Relaxed structures: ZrNi5

In ZrNi5, one Zr atom in 4 was replaced by Y, Nb or Mo. All runs used one cell of 24 atoms, in which the atoms and the lattice relaxed.

ZrNi5 (F-43m), spin-polarized, relaxed in PBE (VASP):
{"group": "F-43m", "cell": {"a": 6.704}, "sites": [["Ni", "4d", 0.25, 0.25, 0.75], ["Ni", "16e", 0.124, 0.124, 0.376], ["Zr", "4a", 0, 0, 0]]}

Y substituting for Zr in ZrNi5 (F-43m), 1 in 4, spin-polarized, relaxed in PBE (VASP):
{"group": "P-43m", "cell": {"a": 6.741}, "sites": [["Ni", "4e", 0.2575, 0.2575, 0.7425], ["Ni", "4e", 0.3764, 0.3764, 0.3764], ["Ni", "12i", 0.1261, 0.1261, 0.3802], ["Y", "1a", 0, 0, 0], ["Zr", "3c", 0, 0.5, 0.5]]}

Nb substituting for Zr in ZrNi5 (F-43m), 1 in 4, spin-polarized, relaxed in PBE (VASP):
{"group": "P-43m", "cell": {"a": 6.676}, "sites": [["Nb", "1a", 0, 0, 0], ["Ni", "4e", 0.2429, 0.2429, 0.7571], ["Ni", "4e", 0.3758, 0.3758, 0.3758], ["Ni", "12i", 0.1228, 0.1228, 0.3732], ["Zr", "3c", 0, 0.5, 0.5]]}

Mo substituting for Zr in ZrNi5 (F-43m), 1 in 4, spin-polarized, relaxed in PBE (VASP):
{"group": "P-43m", "cell": {"a": 6.662}, "sites": [["Mo", "1a", 0, 0, 0], ["Ni", "4e", 0.2391, 0.2391, 0.7609], ["Ni", "4e", 0.3756, 0.3756, 0.3756], ["Ni", "12i", 0.1223, 0.1223, 0.3719], ["Zr", "3c", 0, 0.5, 0.5]]}
